Crystal record: CuAlSnO4 (Imma)

CuAlSnO4 was modelled from CuInSnO4 (Imma; itself made from Cd2SnO4 by substitution) by replacing In by Al.

How was it computed?
The geometry is from PBEsol (VASP, 520 eV cutoff) under symmetry constraints. Values from the machine-learned potential SevenNet-0 follow a separate relaxation.

Computing times, on virtual CPUs of a shared server
Method | k-points | One run
PBEsol (VASP) | 7×7×7 | 3.1 min on 12 CPUs
SevenNet-0 | n/a | under 1 s on 1 CPU
One run is the wall time to compute the 14-atom cell from scratch, at fixed geometry with those k-points, plus any analysis of its bands, orbitals and charges, which differs between methods.

The density of states is a broadened average over interpolated bands, and can be 20% or more from the value at the Fermi level itself. PBEsol often misses the gap of magnetic compounds like this one. The spins were started parallel, and another order may lie lower.

Where are the atoms?
data_CuAlSnO4
_symmetry_space_group_name_H-M 'Imma'
_symmetry_Int_Tables_number 74
_cell_length_a 5.8
_cell_length_b 5.97
_cell_length_c 8.977
_cell_angle_alpha 90
_cell_angle_beta 90
_cell_angle_gamma 90
loop_
_atom_site_label
_atom_site_fract_x
_atom_site_fract_y
_atom_site_fract_z
O1 0 0.0201 0.2866
O2 0.221 0.25 0.5066
Cu1 0.25 0.25 0.25
Al1 0 0 0.5
Sn1 0 0.75 0.1476

What does the calculation predict?
Property | PBEsol | SevenNet-0
Formation energy (eV/atom) | −1.730 | −1.664
Spin moment per atom (μB) | 0.04 | n/a
Volume per atom (Å³) | 11.10 | 11.35
Bulk modulus (GPa) | n/a | 127
Density of states within 0.4 eV of E_F (states/eV per atom) | 0.27 | n/a

It has no band gap in PBEsol, and the states at the Fermi level are mainly Cu d and O p.

What is known of its stability?
At 0 K, SevenNet-0 finds no imaginary vibration at the zone centre.